Relaxed structures: Dy3Ag3Si2Ge

In Dy3Ag3Si2Ge, every Ag atom was replaced by Li or Zn. Each began in the structure of Dy3Ag3Si2Ge, and the atoms and the lattice relaxed within its symmetry.

Dy3Li3Si2Ge (P-62m), held on the lattice of Dy3Ag3Si2Ge, spin-polarized, relaxed in PBEsol:
{"group": "P-62m", "cell": {"a": 6.97, "c": 4.207}, "sites": [["Dy", "3f", 0, 0.4294, 0], ["Ge", "1a", 0, 0, 0], ["Li", "3g", 0, 0.7658, 0.5], ["Si", "2d", "1/3", "2/3", 0.5]]}
